Relaxed structures: MgTiO3

In MgTiO3, one Mg atom in 8 was replaced by Si, Ru or Pd. All runs used one cell of 40 atoms, in which the atoms and the lattice relaxed.

Si substituting for Mg in MgTiO3 (R-3), 1 in 8, spin-polarized, relaxed in r2SCAN:
{"group": "R3", "cell": {"a": 10.061, "c": 13.742}, "sites": [["Mg", "3a", 0, 0, 0.1455], ["Mg", "9b", 0.0001, 0.4996, 0.8539], ["Mg", "9b", 0.1662, 0.8322, 0.4781], ["O", "9b", 0.0064, 0.3514, 0.7461], ["O", "9b", 0.0103, 0.8243, 0.0809], ["O", "9b", 0.0122, 0.8652, 0.7572], ["O", "9b", 0.0153, 0.6792, 0.59], ["O", "9b", 0.0195, 0.179, 0.5881], ["O", "9b", 0.1586, 0.0082, 0.912], ["O", "9b", 0.16, 0.0116, 0.2518], ["O", "9b", 0.1751, 0.158, 0.4129], ["Si", "3a", 0, 0, 0.8468], ["Ti", "3a", 0, 0, 0.355], ["Ti", "3a", 0, 0, 0.6428], ["Ti", "9b", 0.0014, 0.5003, 0.6444], ["Ti", "9b", 0.1683, 0.8309, 0.6881]]}

Si substituting for Mg in MgTiO3 (R-3), 1 in 8, spin-polarized, relaxed in PBEsol:
{"group": "R3", "cell": {"a": 10.051, "c": 13.731}, "sites": [["Mg", "3a", 0, 0, 0.1443], ["Mg", "9b", 0.0003, 0.5, 0.8542], ["Mg", "9b", 0.1663, 0.8329, 0.4783], ["O", "9b", 0.0083, 0.3519, 0.7456], ["O", "9b", 0.0102, 0.8235, 0.0807], ["O", "9b", 0.0129, 0.8653, 0.7573], ["O", "9b", 0.0169, 0.6801, 0.5895], ["O", "9b", 0.0196, 0.1793, 0.5877], ["O", "9b", 0.1589, 0.0078, 0.9128], ["O", "9b", 0.1602, 0.0125, 0.2517], ["O", "9b", 0.1755, 0.6847, 0.079], ["Si", "3a", 0, 0, 0.8481], ["Ti", "3a", 0, 0, 0.3541], ["Ti", "3a", 0, 0, 0.643], ["Ti", "9b", 0.0014, 0.5008, 0.6447], ["Ti", "9b", 0.1663, 0.8314, 0.6886]]}

Si substituting for Mg in MgTiO3 (R-3), 1 in 8, spin-polarized, relaxed in r2SCAN+D3(BJ):
{"group": "R3", "cell": {"a": 10.029, "c": 13.684}, "sites": [["Mg", "3a", 0, 0, 0.1456], ["Mg", "9b", 0.0001, 0.4996, 0.8539], ["Mg", "9b", 0.166, 0.832, 0.4781], ["O", "9b", 0.006, 0.3511, 0.7463], ["O", "9b", 0.0105, 0.8247, 0.0811], ["O", "9b", 0.0121, 0.865, 0.7572], ["O", "9b", 0.0152, 0.6792, 0.5898], ["O", "9b", 0.0193, 0.1791, 0.5879], ["O", "9b", 0.1587, 0.0084, 0.912], ["O", "9b", 0.1598, 0.0112, 0.2517], ["O", "9b", 0.175, 0.6837, 0.0797], ["Si", "3a", 0, 0, 0.8466], ["Ti", "3a", 0, 0, 0.3551], ["Ti", "3a", 0, 0, 0.6425], ["Ti", "9b", 0.0014, 0.5, 0.6444], ["Ti", "9b", 0.1684, 0.8308, 0.688]]}

Si substituting for Mg in MgTiO3 (R-3), 1 in 8, spin-polarized, relaxed in HSE06:
{"group": "R3", "cell": {"a": 10.048, "c": 13.721}, "sites": [["Mg", "3a", 0, 0, 0.1446], ["Mg", "9b", 0.0003, 0.4991, 0.8543], ["Mg", "9b", 0.1666, 0.8327, 0.4772], ["O", "9b", 0.0048, 0.3521, 0.7452], ["O", "9b", 0.0109, 0.8654, 0.7577], ["O", "9b", 0.0117, 0.8245, 0.0807], ["O", "9b", 0.0143, 0.6769, 0.5908], ["O", "9b", 0.0201, 0.1782, 0.5887], ["O", "9b", 0.1584, 0.0064, 0.9123], ["O", "9b", 0.1608, 0.0134, 0.2521], ["O", "9b", 0.1746, 0.1574, 0.4123], ["Si", "3a", 0, 0, 0.8457], ["Ti", "3a", 0, 0, 0.3544], ["Ti", "3a", 0, 0, 0.644], ["Ti", "9b", 0.0019, 0.5014, 0.6451], ["Ti", "9b", 0.1692, 0.8308, 0.6874]]}

Ru substituting for Mg in MgTiO3 (R-3), 1 in 8, relaxed in r2SCAN:
{"group": "R3", "cell": {"a": 10.127, "c": 13.848}, "sites": [["Mg", "3a", 0, 0, 0.1447], ["Mg", "9b", 0.0033, 0.5019, 0.1465], ["Mg", "9b", 0.1655, 0.3335, 0.1883], ["O", "9b", 0.008, 0.3233, 0.0803], ["O", "9b", 0.0083, 0.846, 0.7481], ["O", "9b", 0.0103, 0.8247, 0.0793], ["O", "9b", 0.0175, 0.6764, 0.5871], ["O", "9b", 0.0193, 0.1755, 0.5878], ["O", "9b", 0.158, 0.4819, 0.5865], ["O", "9b", 0.1583, 0.0111, 0.2532], ["O", "9b", 0.1758, 0.1554, 0.4133], ["Ru", "3a", 0, 0, 0.8427], ["Ti", "3a", 0, 0, 0.3554], ["Ti", "3a", 0, 0, 0.6484], ["Ti", "9b", 0.0003, 0.5026, 0.6437], ["Ti", "9b", 0.1664, 0.3359, 0.6888]]}

Ru substituting for Mg in MgTiO3 (R-3), 1 in 8, relaxed in PBEsol:
{"group": "R3", "cell": {"a": 10.112, "c": 13.804}, "sites": [["Mg", "3a", 0, 0, 0.144], ["Mg", "9b", 0.0035, 0.5019, 0.146], ["Mg", "9b", 0.1653, 0.3335, 0.1885], ["O", "9b", 0.0082, 0.3231, 0.0797], ["O", "9b", 0.0102, 0.8479, 0.7499], ["O", "9b", 0.0108, 0.8245, 0.0791], ["O", "9b", 0.0175, 0.6771, 0.5877], ["O", "9b", 0.0199, 0.1757, 0.5881], ["O", "9b", 0.1586, 0.0119, 0.2529], ["O", "9b", 0.1603, 0.4839, 0.5859], ["O", "9b", 0.1759, 0.1551, 0.413], ["Ru", "3a", 0, 0, 0.8429], ["Ti", "3a", 0, 0, 0.3548], ["Ti", "3a", 0, 0, 0.6497], ["Ti", "9b", 0.0009, 0.503, 0.6437], ["Ti", "9b", 0.1666, 0.3358, 0.6884]]}

Ru substituting for Mg in MgTiO3 (R-3), 1 in 8, relaxed in r2SCAN+D3(BJ):
{"group": "R3", "cell": {"a": 10.096, "c": 13.78}, "sites": [["Mg", "3a", 0, 0, 0.1447], ["Mg", "9b", 0.0037, 0.502, 0.1465], ["Mg", "9b", 0.1655, 0.3335, 0.1883], ["O", "9b", 0.0079, 0.8454, 0.7483], ["O", "9b", 0.0083, 0.3236, 0.0804], ["O", "9b", 0.0105, 0.8251, 0.0794], ["O", "9b", 0.0174, 0.6767, 0.587], ["O", "9b", 0.0191, 0.1756, 0.5877], ["O", "9b", 0.1581, 0.0107, 0.253], ["O", "9b", 0.1582, 0.4818, 0.5863], ["O", "9b", 0.176, 0.1556, 0.4135], ["Ru", "3a", 0, 0, 0.8427], ["Ti", "3a", 0, 0, 0.3553], ["Ti", "3a", 0, 0, 0.6486], ["Ti", "9b", 0.0003, 0.5026, 0.6437], ["Ti", "9b", 0.1664, 0.3359, 0.6888]]}

Ru substituting for Mg in MgTiO3 (R-3), 1 in 8, relaxed in HSE06:
{"group": "R3", "cell": {"a": 10.1, "c": 13.852}, "sites": [["Mg", "3a", 0, 0, 0.1443], ["Mg", "9b", 0.0021, 0.5014, 0.146], ["Mg", "9b", 0.1657, 0.3337, 0.1889], ["O", "9b", 0.0078, 0.3224, 0.08], ["O", "9b", 0.0088, 0.8467, 0.7467], ["O", "9b", 0.0097, 0.8235, 0.0791], ["O", "9b", 0.0182, 0.6758, 0.5875], ["O", "9b", 0.02, 0.1753, 0.5881], ["O", "9b", 0.1567, 0.4807, 0.5877], ["O", "9b", 0.1584, 0.0116, 0.2538], ["O", "9b", 0.1756, 0.1549, 0.4129], ["Ru", "3a", 0, 0, 0.8424], ["Ti", "3a", 0, 0, 0.3549], ["Ti", "3a", 0, 0, 0.6485], ["Ti", "9b", 0.0002, 0.5023, 0.6445], ["Ti", "9b", 0.1665, 0.3361, 0.6881]]}

Ru substituting for Mg in MgTiO3 (R-3), 1 in 8, relaxed in HISS:
{"group": "R3", "cell": {"a": 10.067, "c": 13.826}, "sites": [["Mg", "3a", 0, 0, 0.1443], ["Mg", "9b", 0.0015, 0.5011, 0.1455], ["Mg", "9b", 0.1659, 0.3334, 0.1892], ["O", "9b", 0.0079, 0.3223, 0.0799], ["O", "9b", 0.0088, 0.8476, 0.7455], ["O", "9b", 0.0095, 0.823, 0.0792], ["O", "9b", 0.0188, 0.6756, 0.5877], ["O", "9b", 0.02, 0.1751, 0.5877], ["O", "9b", 0.1555, 0.4793, 0.5887], ["O", "9b", 0.1581, 0.0116, 0.2543], ["O", "9b", 0.1756, 0.1548, 0.4127], ["Ru", "3a", 0, 0, 0.8436], ["Ti", "3a", 0, 0, 0.3545], ["Ti", "3a", 0, 0, 0.6468], ["Ti", "9b", 0.1651, 0.8316, 0.9788], ["Ti", "9b", 0.1667, 0.3361, 0.6876]]}

Pd substituting for Mg in MgTiO3 (R-3), 1 in 8, spin-polarized, relaxed in r2SCAN:
{"group": "R3", "cell": {"a": 10.142, "c": 13.969}, "sites": [["Mg", "3a", 0, 0, 0.1455], ["Mg", "9b", 0.0006, 0.4996, 0.8553], ["Mg", "9b", 0.0013, 0.5012, 0.1461], ["O", "9b", 0.0059, 0.8456, 0.7422], ["O", "9b", 0.0079, 0.323, 0.082], ["O", "9b", 0.0089, 0.8237, 0.0795], ["O", "9b", 0.0189, 0.1747, 0.5859], ["O", "9b", 0.0191, 0.6742, 0.5859], ["O", "9b", 0.1485, 0.4722, 0.5891], ["O", "9b", 0.1567, 0.0099, 0.2544], ["O", "9b", 0.1757, 0.1554, 0.4134], ["Pd", "3a", 0, 0, 0.8511], ["Ti", "3a", 0, 0, 0.3556], ["Ti", "3a", 0, 0, 0.642], ["Ti", "9b", 0.1655, 0.3355, 0.6894], ["Ti", "9b", 0.1657, 0.8299, 0.9788]]}

Pd substituting for Mg in MgTiO3 (R-3), 1 in 8, spin-polarized, relaxed in PBEsol:
{"group": "R3", "cell": {"a": 10.126, "c": 13.936}, "sites": [["Mg", "3a", 0, 0, 0.1451], ["Mg", "9b", 0.0006, 0.4997, 0.8557], ["Mg", "9b", 0.0007, 0.5008, 0.1458], ["O", "9b", 0.0065, 0.8468, 0.7425], ["O", "9b", 0.0081, 0.3226, 0.0816], ["O", "9b", 0.0091, 0.8231, 0.0796], ["O", "9b", 0.0195, 0.6748, 0.5864], ["O", "9b", 0.0195, 0.1752, 0.5861], ["O", "9b", 0.1502, 0.4741, 0.5889], ["O", "9b", 0.157, 0.0107, 0.2543], ["O", "9b", 0.1757, 0.1552, 0.4134], ["Pd", "3a", 0, 0, 0.8501], ["Ti", "3a", 0, 0, 0.3554], ["Ti", "3a", 0, 0, 0.6425], ["Ti", "9b", 0.1656, 0.8301, 0.979], ["Ti", "9b", 0.1658, 0.3358, 0.6889]]}

Pd substituting for Mg in MgTiO3 (R-3), 1 in 8, spin-polarized, relaxed in r2SCAN+D3(BJ):
{"group": "R3", "cell": {"a": 10.111, "c": 13.901}, "sites": [["Mg", "3a", 0, 0, 0.1456], ["Mg", "9b", 0.0007, 0.4997, 0.8553], ["Mg", "9b", 0.0015, 0.5012, 0.1461], ["O", "9b", 0.0054, 0.8453, 0.7422], ["O", "9b", 0.0081, 0.3233, 0.0821], ["O", "9b", 0.0091, 0.8241, 0.0796], ["O", "9b", 0.0187, 0.1748, 0.5858], ["O", "9b", 0.0191, 0.6744, 0.5858], ["O", "9b", 0.1487, 0.4722, 0.5888], ["O", "9b", 0.1565, 0.0096, 0.2542], ["O", "9b", 0.1758, 0.1557, 0.4137], ["Pd", "3a", 0, 0, 0.8511], ["Ti", "3a", 0, 0, 0.3557], ["Ti", "3a", 0, 0, 0.642], ["Ti", "9b", 0.1656, 0.3354, 0.6894], ["Ti", "9b", 0.1658, 0.83, 0.9788]]}

Pd substituting for Mg in MgTiO3 (R-3), 1 in 8, spin-polarized, relaxed in HSE06:
{"group": "R3", "cell": {"a": 10.119, "c": 13.964}, "sites": [["Mg", "3a", 0, 0, 0.145], ["Mg", "9b", 0.0006, 0.4995, 0.8559], ["Mg", "9b", 0.0013, 0.5012, 0.1455], ["O", "9b", 0.0066, 0.8462, 0.7417], ["O", "9b", 0.0076, 0.3222, 0.0815], ["O", "9b", 0.0086, 0.8228, 0.0791], ["O", "9b", 0.0195, 0.1745, 0.5863], ["O", "9b", 0.0196, 0.6738, 0.5865], ["O", "9b", 0.1481, 0.4719, 0.5897], ["O", "9b", 0.1569, 0.0106, 0.2549], ["O", "9b", 0.1755, 0.1547, 0.4129], ["Pd", "3a", 0, 0, 0.851], ["Ti", "3a", 0, 0, 0.3549], ["Ti", "3a", 0, 0, 0.6425], ["Ti", "9b", 0.1656, 0.3353, 0.6887], ["Ti", "9b", 0.1658, 0.8301, 0.9794]]}

Pd substituting for Mg in MgTiO3 (R-3), 1 in 8, spin-polarized, relaxed in HISS:
{"group": "R3", "cell": {"a": 10.087, "c": 13.911}, "sites": [["Mg", "3a", 0, 0, 0.1448], ["Mg", "9b", 0.0007, 0.4998, 0.8562], ["Mg", "9b", 0.0017, 0.5013, 0.1451], ["O", "9b", 0.0069, 0.8466, 0.7416], ["O", "9b", 0.0077, 0.322, 0.081], ["O", "9b", 0.0087, 0.8227, 0.0789], ["O", "9b", 0.0197, 0.1745, 0.5865], ["O", "9b", 0.0201, 0.6739, 0.5868], ["O", "9b", 0.1479, 0.4717, 0.5899], ["O", "9b", 0.1568, 0.0107, 0.2552], ["O", "9b", 0.1755, 0.1545, 0.4128], ["Pd", "3a", 0, 0, 0.8517], ["Ti", "3a", 0, 0, 0.3544], ["Ti", "3a", 0, 0, 0.6429], ["Ti", "9b", 0.1659, 0.335, 0.688], ["Ti", "9b", 0.1662, 0.8308, 0.9801]]}
